Relaxed structures: Cs2Pt

In Cs2Pt, every Cs atom was replaced by Na or Rb. Each began in the structure of Cs2Pt, and the atoms and the lattice relaxed within its symmetry.

Cs2Pt (Fm-3m), relaxed in r2SCAN (VASP):
{"group": "Fm-3m", "cell": {"a": 8.15}, "sites": [["Cs", "8c", 0.25, 0.25, 0.25], ["Pt", "4a", 0, 0, 0]]}

Cs2Pt (Fm-3m), relaxed in PBEsol (VASP):
{"group": "Fm-3m", "cell": {"a": 7.96}, "sites": [["Cs", "8c", 0.25, 0.25, 0.25], ["Pt", "4a", 0, 0, 0]]}

Cs2Pt (Fm-3m), relaxed in LAK (VASP):
{"group": "Fm-3m", "cell": {"a": 8.351}, "sites": [["Cs", "8c", 0.25, 0.25, 0.25], ["Pt", "4a", 0, 0, 0]]}

Cs2Pt (Fm-3m), relaxed in LDA (SIESTA):
{"group": "Fm-3m", "cell": {"a": 7.737}, "sites": [["Cs", "8c", 0.25, 0.25, 0.25], ["Pt", "4a", 0, 0, 0]]}

Na2Pt (Fm-3m), relaxed in r2SCAN (VASP):
{"group": "Fm-3m", "cell": {"a": 6.715}, "sites": [["Na", "8c", 0.25, 0.25, 0.25], ["Pt", "4a", 0, 0, 0]]}

Na2Pt (Fm-3m), relaxed in PBEsol (VASP):
{"group": "Fm-3m", "cell": {"a": 6.725}, "sites": [["Na", "8c", 0.25, 0.25, 0.25], ["Pt", "4a", 0, 0, 0]]}

Rb2Pt (Fm-3m), relaxed in PBEsol (VASP) (doubtful: two programs disagree under PBEsol):
{"group": "Fm-3m", "cell": {"a": 7.75}, "sites": [["Pt", "4a", 0, 0, 0], ["Rb", "8c", 0.25, 0.25, 0.25]]}

Rb2Pt (Fm-3m), relaxed in LAK (VASP):
{"group": "Fm-3m", "cell": {"a": 7.99}, "sites": [["Pt", "4a", 0, 0, 0], ["Rb", "8c", 0.25, 0.25, 0.25]]}

Rb2Pt (Fm-3m), held on the lattice of Cs2Pt, relaxed in r2SCAN (VASP):
{"group": "Fm-3m", "cell": {"a": 8.152}, "sites": [["Pt", "4a", 0, 0, 0], ["Rb", "8c", 0.25, 0.25, 0.25]]}

Rb2Pt (Fm-3m), held on the lattice of Cs2Pt, relaxed in PBEsol (VASP):
{"group": "Fm-3m", "cell": {"a": 7.96}, "sites": [["Pt", "4a", 0, 0, 0], ["Rb", "8c", 0.25, 0.25, 0.25]]}

Rb2Pt (Fm-3m), held on the lattice of Cs2Pt, relaxed in LDA (SIESTA):
{"group": "Fm-3m", "cell": {"a": 7.737}, "sites": [["Pt", "4a", 0, 0, 0], ["Rb", "8c", 0.25, 0.25, 0.25]]}
